Relaxed structures: C2Si

One point defect at a time was put into strained C2Si: C vacancy (site 1 of 4); Si-on-C antisite (site 3 of 4). The perfect cell has 24 atoms. Its lattice was held, and the atoms relaxed.

C2Si (P3m1), under -1.2% of biaxial strain in the (0001) plane ({111} on the underlying cubic axes), relaxed in PBE (ABINIT):
{"group": "P3m1", "cell": {"a": 2.906, "c": 7.221}, "sites": [["C", "1a", 0, 0, 0.0208], ["C", "1b", "1/3", "2/3", 0.664], ["C", "1c", "2/3", "1/3", 0.0939], ["C", "1c", "2/3", "1/3", 0.3071], ["Si", "1a", 0, 0, 0.7589], ["Si", "1b", "1/3", "2/3", 0.4052]]}

C2Si (P3m1), under -1.2% of biaxial strain in the (0001) plane ({111} on the underlying cubic axes), relaxed in PBEsol (VASP):
{"group": "P3m1", "cell": {"a": 2.906, "c": 7.193}, "sites": [["C", "1a", 0, 0, 0.0211], ["C", "1b", "1/3", "2/3", 0.664], ["C", "1c", "2/3", "1/3", 0.0937], ["C", "1c", "2/3", "1/3", 0.3069], ["Si", "1a", 0, 0, 0.759], ["Si", "1b", "1/3", "2/3", 0.4052]]}

A neutral C vacancy (site 1 of 4) in C2Si (P3m1), under -1.2% of biaxial strain in the (0001) plane ({111} on the underlying cubic axes), 24-atom cell, relaxed in PBE (ABINIT):
{"group": "P3m1", "cell": {"a": 5.812, "c": 7.221}, "sites": [["C", "1b", "1/3", "2/3", 0.696], ["C", "1b", "1/3", "2/3", 0.9044], ["C", "1c", "2/3", "1/3", 0.3342], ["C", "3d", 0.1653, 0.3307, 0.3376], ["C", "3d", 0.3377, 0.1689, 0.6999], ["C", "3d", 0.3983, 0.1991, 0.9006], ["C", "3d", 0.5093, 0.0186, 0.9805], ["Si", "1a", 0, 0, 0.2229], ["Si", "1c", "2/3", "1/3", 0.5861], ["Si", "3d", 0.0011, 0.5006, 0.2429], ["Si", "3d", 0.1666, 0.3333, 0.5976]]}

A neutral C vacancy (site 1 of 4) in C2Si (P3m1), under -1.2% of biaxial strain in the (0001) plane ({111} on the underlying cubic axes), 24-atom cell, relaxed in PBEsol (VASP):
{"group": "P3m1", "cell": {"a": 5.812, "c": 7.193}, "sites": [["C", "1a", 0, 0, 0.334], ["C", "1c", "2/3", "1/3", 0.6963], ["C", "1c", "2/3", "1/3", 0.9048], ["C", "3d", 0.0029, 0.5015, 0.3375], ["C", "3d", 0.1337, 0.2674, 0.9008], ["C", "3d", 0.1646, 0.3292, 0.7003], ["C", "3d", 0.315, 0.1575, 0.9803], ["Si", "1a", 0, 0, 0.5863], ["Si", "1b", "1/3", "2/3", 0.2215], ["Si", "3d", 0.0002, 0.5001, 0.5975], ["Si", "3d", 0.3346, 0.1673, 0.2429]]}

A neutral Si-on-C antisite (site 3 of 4) in C2Si (P3m1), under -1.2% of biaxial strain in the (0001) plane ({111} on the underlying cubic axes), 24-atom cell, relaxed in PBE (ABINIT):
{"group": "P3m1", "cell": {"a": 5.812, "c": 7.221}, "sites": [["C", "1a", 0, 0, 0.9529], ["C", "1b", "1/3", "2/3", 0.3475], ["C", "1c", "2/3", "1/3", 0.972], ["C", "3d", 0.0003, 0.5002, 0.6943], ["C", "3d", 0.1715, 0.3431, 0.9877], ["C", "3d", 0.3389, 0.1694, 0.3233], ["C", "3d", 0.5019, 0.0038, 0.9047], ["Si", "1a", 0, 0, 0.7087], ["Si", "1b", "1/3", "2/3", 0.6004], ["Si", "1c", "2/3", "1/3", 0.2256], ["Si", "3d", 0.17, 0.34, 0.2445], ["Si", "3d", 0.3642, 0.1821, 0.5765]]}

A neutral Si-on-C antisite (site 3 of 4) in C2Si (P3m1), under -1.2% of biaxial strain in the (0001) plane ({111} on the underlying cubic axes), 24-atom cell, relaxed in PBEsol (VASP):
{"group": "P3m1", "cell": {"a": 5.812, "c": 7.193}, "sites": [["C", "1a", 0, 0, 0.9713], ["C", "1b", "1/3", "2/3", 0.9548], ["C", "1c", "2/3", "1/3", 0.3475], ["C", "3d", 0.164, 0.3281, 0.3231], ["C", "3d", 0.33, 0.165, 0.9048], ["C", "3d", 0.3337, 0.1669, 0.6944], ["C", "3d", 0.5053, 0.0105, 0.9871], ["Si", "1a", 0, 0, 0.2255], ["Si", "1b", "1/3", "2/3", 0.7096], ["Si", "1c", "2/3", "1/3", 0.6004], ["Si", "3d", 0.1511, 0.3023, 0.5764], ["Si", "3d", 0.5034, 0.0067, 0.2444]]}
